Tetragonal Cs2SrPbCl6 from first principles

Cs2SrPbCl6 was derived from Cs2BaPbI6 (P4/mmm; itself made from CsPbI3 by substitution) by replacing I by Cl, then replacing Ba by Sr.

We optimised the atoms and lattice with plane-wave PBE in VASP, keeping the symmetry. We then ran the hybrid HSE06@PBE (GPAW) and r2SCAN (VASP) on the result. For comparison we relaxed it with the machine-learned potential PET-OMAD-S.

Computing times, on virtual CPUs of a shared server
Method | k-points | One run
PBE (VASP) | 5×5×2 | not given
r2SCAN (VASP) | 5×5×2 | not given
HSE06@PBE (GPAW) | 3×3×1 | 46 s on 4 CPUs
PET-OMAD-S | n/a | under 1 s on 1 CPU
One run is the wall time to compute the 10-atom cell from scratch, at fixed geometry with those k-points, plus any analysis of its bands, orbitals and charges, which differs between methods.

A machine-learned potential finds that this structure, once disturbed, distorts and gains at least 16 meV per atom. Spin-orbit coupling is left out of the properties listed below, though the crystal holds Pb.

The crystal is tetragonal (P4/mmm). Its primitive cell in POSCAR format:
Cs2SrPbCl6
1.0
5.726 0 0
0 5.726 0
0 0 11.4755
Cl Cs Sr Pb
6 2 1 1
Direct
0 0.5 0
0.5 0 0
0 0 0.2497
0 0.5 0.5
0.5 0 0.5
0 0 0.7503
0.5 0.5 0.2517
0.5 0.5 0.7483
0 0 0
0 0 0.5

Sr has 6 Cl at 2.86 to 2.87 Å; Pb has 6 Cl at 2.86 to 2.87 Å.

Property | Method and value
Band gap (eV) | PBE gives 2.80, HSE06@PBE gives 3.48, r2SCAN gives 3.21
Formation energy (eV/atom) | PBE gives −1.939, PET-OMAD-S gives −1.933
Volume per atom (Å³) | PBE gives 37.62, PET-OMAD-S gives 35.45
Harmonic-mean electron mass (m_e) | PBE gives 0.353
Harmonic-mean hole mass (m_e) | PBE gives 0.33

In PBE the valence edge is mainly Cl p and Pb s; the conduction edge is mainly Pb p.

At 0 K, PET-OMAD-S finds a vibration that is very soft or unstable.